YNbN2Br2 (R3m)

YNbN2Br2 was built from YVN2Br2 (R3m; itself made from HfNBr by substitution) by replacing V by Nb.

Method
The geometry is from PBE+D3(BJ) (VASP, 520 eV cutoff) under symmetry constraints.

Computing times, on virtual CPUs of a shared server
Method | k-points | One run
PBE+D3(BJ) (VASP) | 8×8×8 | 5 min on 1 CPU
One run is the wall time to compute the 6-atom cell from scratch, at fixed geometry with those k-points, plus any analysis of its bands, orbitals and charges, which differs between methods.

The formation energy's elemental references include the Br2 molecule. In PBE+D3(BJ), the conduction edge lies off the points of symmetry and was only roughly located, which at times puts the electron mass 10% or more off. In PBE+D3(BJ), the valence edge lies off the points of symmetry and was only roughly located, which at times puts the hole mass 10% or more off.

Structure
The crystal is trigonal (R3m). Its primitive cell in JSON:
{"lattice_angstrom": [[-3.6766, 0.0, 0.0], [1.8383, -3.1841, 0.0], [1.8383, 1.0614, 9.7011]], "species": ["N", "N", "Nb", "Br", "Br", "Y"], "fractional": [[0.7374, 0.8687, 0.6061], [0.2873, 0.1436, 0.4309], [0.4176, 0.2088, 0.6264], [0.2177, 0.6089, 0.8266], [0.7685, 0.3843, 0.1528], [0.5715, 0.7857, 0.3572]]}

Y has 3 Br at 2.90 and 4 N at 2.24 to 2.41 Å; Nb has 3 Br at 2.88 and 4 N at 1.90 to 2.13 Å.

Properties
Property | PBE+D3(BJ)
Band gap (eV) | 1.19
Formation energy (eV/atom) | −1.531
Volume per atom (Å³) | 18.93
Harmonic-mean electron mass (m_e) | 1.171
Harmonic-mean hole mass (m_e) | 2.91

In PBE+D3(BJ) the gap is indirect; the valence edge is mainly N p and Br p; the conduction edge is mainly Nb d and N p.